Relaxed structures: W3MoS8

Biaxial strain was applied to W3MoS8 in the (010) plane. Positive strain is tensile. Indices refer to the conventional cell of the ordered crystal (Imm2). On the hexagonal axes of the simpler crystal in which Mo and W aren't told apart, (010) is of the type {0001}. The atoms and the rest of the lattice relaxed, so that the only stress is the imposed one.

W3MoS8 (Imm2), +1% biaxial strain in the (010) plane, relaxed in PBE+D3(BJ) (VASP):
{"group": "Imm2", "cell": {"a": 3.184, "b": 24.149, "c": 5.515}, "sites": [["Mo", "2a", 0, 0, 0.6677], ["S", "4d", 0, 0.0645, 0.3332], ["S", "4d", 0, 0.1852, 0.6667], ["S", "4d", 0, 0.3148, 0.6666], ["S", "4d", 0, 0.4355, 0.3335], ["W", "2b", 0, 0.5, 0.6656], ["W", "4d", 0, 0.25, 0.3333]]}

W3MoS8 (Imm2), +2% biaxial strain in the (010) plane, relaxed in PBE+D3(BJ) (VASP):
{"group": "Imm2", "cell": {"a": 3.216, "b": 24.07, "c": 5.57}, "sites": [["Mo", "2a", 0, 0, 0.3322], ["S", "4d", 0, 0.0643, 0.6669], ["S", "4d", 0, 0.1855, 0.3334], ["S", "4d", 0, 0.3145, 0.3334], ["S", "4d", 0, 0.4357, 0.6663], ["W", "2b", 0, 0.5, 0.3344], ["W", "4d", 0, 0.25, 0.6667]]}

W3MoS8 (Imm2), +2% biaxial strain in the (010) plane, other dimensions held, relaxed in PBE+D3(BJ) (VASP):
{"group": "Imm2", "cell": {"a": 3.216, "b": 24.226, "c": 5.57}, "sites": [["Mo", "2a", 0, 0, 0.3322], ["S", "4d", 0, 0.0639, 0.6669], ["S", "4d", 0, 0.1859, 0.3334], ["S", "4d", 0, 0.3141, 0.3335], ["S", "4d", 0, 0.4361, 0.6662], ["W", "2b", 0, 0.5, 0.3344], ["W", "4d", 0, 0.25, 0.6668]]}
